Relaxed structures: MnNi3

In MnNi3, one Mn atom in 8 was replaced by Be, Y or Lu. All runs used one cell of 32 atoms, in which the atoms and the lattice relaxed.

Be substituting for Mn in MnNi3 (Pm-3m), 1 in 8, spin-polarized, relaxed in r2SCAN:
{"group": "Pm-3m", "cell": {"a": 7.059}, "sites": [["Be", "1a", 0, 0, 0], ["Mn", "1b", 0.5, 0.5, 0.5], ["Mn", "3c", 0, 0.5, 0.5], ["Mn", "3d", 0, 0, 0.5], ["Ni", "12i", 0, 0.2452, 0.2452], ["Ni", "12j", 0.2489, 0.2489, 0.5]]}

Be substituting for Mn in MnNi3 (Pm-3m), 1 in 8, spin-polarized, relaxed in PBEsol:
{"group": "Pm-3m", "cell": {"a": 6.98}, "sites": [["Be", "1a", 0, 0, 0], ["Mn", "1b", 0.5, 0.5, 0.5], ["Mn", "3c", 0, 0.5, 0.5], ["Mn", "3d", 0, 0, 0.5], ["Ni", "12i", 0, 0.2462, 0.2462], ["Ni", "12j", 0.2489, 0.2489, 0.5]]}

Y substituting for Mn in MnNi3 (Pm-3m), 1 in 8, spin-polarized, relaxed in r2SCAN:
{"group": "Pm-3m", "cell": {"a": 7.169}, "sites": [["Mn", "1b", 0.5, 0.5, 0.5], ["Mn", "3c", 0, 0.5, 0.5], ["Mn", "3d", 0, 0, 0.5], ["Ni", "12i", 0, 0.2595, 0.2595], ["Ni", "12j", 0.2518, 0.2518, 0.5], ["Y", "1a", 0, 0, 0]]}

Y substituting for Mn in MnNi3 (Pm-3m), 1 in 8, spin-polarized, relaxed in PBEsol:
{"group": "Pm-3m", "cell": {"a": 7.087}, "sites": [["Mn", "1b", 0.5, 0.5, 0.5], ["Mn", "3c", 0, 0.5, 0.5], ["Mn", "3d", 0, 0, 0.5], ["Ni", "12i", 0, 0.2598, 0.2598], ["Ni", "12j", 0.252, 0.252, 0.5], ["Y", "1a", 0, 0, 0]]}

Lu substituting for Mn in MnNi3 (Pm-3m), 1 in 8, spin-polarized, relaxed in r2SCAN:
{"group": "Pm-3m", "cell": {"a": 7.153}, "sites": [["Lu", "1a", 0, 0, 0], ["Mn", "1b", 0.5, 0.5, 0.5], ["Mn", "3c", 0, 0.5, 0.5], ["Mn", "3d", 0, 0, 0.5], ["Ni", "12i", 0, 0.2577, 0.2577], ["Ni", "12j", 0.2515, 0.2515, 0.5]]}

Lu substituting for Mn in MnNi3 (Pm-3m), 1 in 8, spin-polarized, relaxed in PBEsol:
{"group": "Pm-3m", "cell": {"a": 7.073}, "sites": [["Lu", "1a", 0, 0, 0], ["Mn", "1b", 0.5, 0.5, 0.5], ["Mn", "3c", 0, 0.5, 0.5], ["Mn", "3d", 0, 0, 0.5], ["Ni", "12i", 0, 0.2583, 0.2583], ["Ni", "12j", 0.2516, 0.2516, 0.5]]}
